Relaxed structures: Hf4NbN5

In Hf4NbN5, every Hf atom was replaced by Ti or Zr. Each began in the structure of Hf4NbN5, and the atoms and the lattice relaxed within its symmetry.

Ti4NbN5 (I4/mmm), held on the lattice of Hf4NbN5, relaxed in PBEsol (Quantum ESPRESSO):
{"group": "I4/mmm", "cell": {"a": 3.16, "c": 22.438}, "sites": [["N", "2a", 0, 0, 0], ["N", "4e", 0, 0, 0.2005], ["N", "4e", 0, 0, 0.3977], ["Nb", "2b", 0, 0, 0.5], ["Ti", "4e", 0, 0, 0.104], ["Ti", "4e", 0, 0, 0.2992]]}
